Relaxed structures: AgAlSe2

In AgAlSe2, one Ag atom in 8 was replaced by Li or Ga. All runs used one cell of 32 atoms, in which the atoms and the lattice relaxed.

AgAlSe2 (I-42d), relaxed in SG4 (VASP):
{"group": "I-42d", "cell": {"a": 5.918, "c": 10.956}, "sites": [["Ag", "4a", 0, 0, 0], ["Al", "4b", 0, 0, 0.5], ["Se", "8d", 0.2194, 0.75, 0.625]]}

Li substituting for Ag in AgAlSe2 (I-42d), 1 in 8, relaxed in r2SCAN (VASP):
{"group": "I-4", "cell": {"a": 8.463, "c": 21.804}, "sites": [["Ag", "2a", 0, 0, 0], ["Ag", "2c", 0, 0.5, 0.25], ["Ag", "2d", 0, 0.5, 0.75], ["Ag", "8g", 0.2433, 0.7507, 0.3764], ["Al", "4e", 0, 0, 0.2493], ["Al", "4f", 0, 0.5, 0.5004], ["Al", "8g", 0.2496, 0.25, 0.3754], ["Li", "2b", 0, 0, 0.5], ["Se", "8g", 0.0169, 0.2686, 0.9369], ["Se", "8g", 0.0177, 0.7678, 0.1867], ["Se", "8g", 0.0188, 0.7692, 0.6876], ["Se", "8g", 0.0221, 0.2633, 0.4407]]}

Li substituting for Ag in AgAlSe2 (I-42d), 1 in 8, relaxed in PBEsol (VASP):
{"group": "I-4", "cell": {"a": 8.35, "c": 21.967}, "sites": [["Ag", "2a", 0, 0, 0], ["Ag", "2c", 0, 0.5, 0.25], ["Ag", "2d", 0, 0.5, 0.75], ["Ag", "8g", 0.2423, 0.7518, 0.3768], ["Al", "4e", 0, 0, 0.2493], ["Al", "4f", 0, 0.5, 0.5005], ["Al", "8g", 0.2493, 0.7501, 0.1248], ["Li", "2b", 0, 0, 0.5], ["Se", "8g", 0.0128, 0.7641, 0.1867], ["Se", "8g", 0.0128, 0.2647, 0.9368], ["Se", "8g", 0.0152, 0.7654, 0.6876], ["Se", "8g", 0.0196, 0.2604, 0.4406]]}

Li substituting for Ag in AgAlSe2 (I-42d), 1 in 8, relaxed in SG4 (VASP):
{"group": "I-4", "cell": {"a": 8.358, "c": 21.829}, "sites": [["Ag", "2a", 0, 0, 0], ["Ag", "2c", 0, 0.5, 0.25], ["Ag", "2d", 0, 0.5, 0.75], ["Ag", "8g", 0.2416, 0.7517, 0.3769], ["Al", "4e", 0, 0, 0.2493], ["Al", "4f", 0, 0.5, 0.5005], ["Al", "8g", 0.2492, 0.7503, 0.1248], ["Li", "2b", 0, 0, 0.5], ["Se", "8g", 0.0128, 0.265, 0.9367], ["Se", "8g", 0.0131, 0.7644, 0.1867], ["Se", "8g", 0.0154, 0.7657, 0.6876], ["Se", "8g", 0.0203, 0.2606, 0.4407]]}

Ga substituting for Ag in AgAlSe2 (I-42d), 1 in 8, relaxed in r2SCAN (VASP):
{"group": "I-4", "cell": {"a": 8.605, "c": 21.597}, "sites": [["Ag", "2a", 0, 0, 0], ["Ag", "2c", 0, 0.5, 0.25], ["Ag", "2d", 0, 0.5, 0.75], ["Ag", "8g", 0.2467, 0.7509, 0.8751], ["Al", "4e", 0, 0, 0.2525], ["Al", "4f", 0, 0.5, 0.0013], ["Al", "8g", 0.2455, 0.246, 0.8734], ["Ga", "2b", 0, 0, 0.5], ["Se", "8g", 0.0174, 0.7721, 0.1895], ["Se", "8g", 0.0196, 0.2696, 0.9383], ["Se", "8g", 0.0197, 0.7675, 0.6864], ["Se", "8g", 0.0214, 0.2814, 0.4321]]}

Ga substituting for Ag in AgAlSe2 (I-42d), 1 in 8, relaxed in PBEsol (VASP):
{"group": "I-4", "cell": {"a": 8.469, "c": 21.869}, "sites": [["Ag", "2a", 0, 0, 0], ["Ag", "2c", 0, 0.5, 0.25], ["Ag", "2d", 0, 0.5, 0.75], ["Ag", "8g", 0.2474, 0.7497, 0.8754], ["Al", "4e", 0, 0, 0.2527], ["Al", "4f", 0, 0.5, 0.0013], ["Al", "8g", 0.2443, 0.2448, 0.873], ["Ga", "2b", 0, 0, 0.5], ["Se", "8g", 0.012, 0.7683, 0.1896], ["Se", "8g", 0.0154, 0.2656, 0.9383], ["Se", "8g", 0.0162, 0.7632, 0.6864], ["Se", "8g", 0.0188, 0.2778, 0.432]]}

Ga substituting for Ag in AgAlSe2 (I-42d), 1 in 8, relaxed in SG4 (VASP):
{"group": "I-4", "cell": {"a": 8.484, "c": 21.682}, "sites": [["Ag", "2a", 0, 0, 0], ["Ag", "2c", 0, 0.5, 0.25], ["Ag", "2d", 0, 0.5, 0.75], ["Ag", "8g", 0.2476, 0.7501, 0.8756], ["Al", "4e", 0, 0, 0.2528], ["Al", "4f", 0, 0.5, 0.0012], ["Al", "8g", 0.2443, 0.2449, 0.8729], ["Ga", "2b", 0, 0, 0.5], ["Se", "8g", 0.0123, 0.7686, 0.1896], ["Se", "8g", 0.0158, 0.266, 0.9383], ["Se", "8g", 0.0163, 0.7635, 0.6863], ["Se", "8g", 0.0193, 0.2778, 0.4322]]}
